Trigonal Ti5W3C4 from first principles

The starting structure is that of Ti2C (R-3m), with 3/8 of the Ti replaced by W in one ordered arrangement.

Method
The geometry is from PBEsol (VASP, 520 eV cutoff) under symmetry constraints. Values from the machine-learned potential PET-MAD-S 1.6 follow a separate relaxation.

Computing times, on virtual CPUs of a shared server
Method | k-points | One run
PBEsol (VASP) | 12×12×12 | 3.7 min on 16 CPUs
PET-MAD-S 1.6 | n/a | under 1 s on 1 CPU
One run is the wall time to compute the 12-atom cell from scratch, at fixed geometry with those k-points, plus any analysis of its bands, orbitals and charges, which differs between methods.

The density of states is a broadened average over interpolated bands, and can be 20% or more from the value at the Fermi level itself. The formation energy's elemental references include diamond-cubic C. The k-mesh alone can make changes of about 3% in the density of states, so its trend here is hardly resolved.

Structure
The crystal is trigonal (R3m). Its primitive cell in POSCAR format:
Ti5W3C4
1.0
-1.5069 -2.61 0
-3.0138 0 0
1.5069 0.87 -19.1705
C Ti W
4 5 3
Direct
0.125 0.125 0.3751
0.8749 0.8749 0.6247
0.6251 0.6251 0.8754
0.3751 0.3751 0.1252
0.0622 0.0622 0.1865
0.8121 0.8121 0.4362
0.938 0.938 0.8139
0.6889 0.6889 0.0667
0.3112 0.3112 0.9336
0.1874 0.1874 0.5623
0.5625 0.5625 0.6874
0.4377 0.4377 0.3131

Properties
Formation energy (eV/atom): PBEsol gives −0.438, PET-MAD-S 1.6 gives −0.521
Volume per atom (Å³): PBEsol gives 12.57, PET-MAD-S 1.6 gives 12.74
Bulk modulus (GPa): PET-MAD-S 1.6 gives 198
Density of states within 0.4 eV of E_F (states/eV per atom): PBEsol gives 0.67

It has no band gap in PBEsol, and the states at the Fermi level are mainly Ti d and W d.

Stability
At 0 K, PET-MAD-S 1.6 finds no imaginary vibration in a supercell of 48 atoms.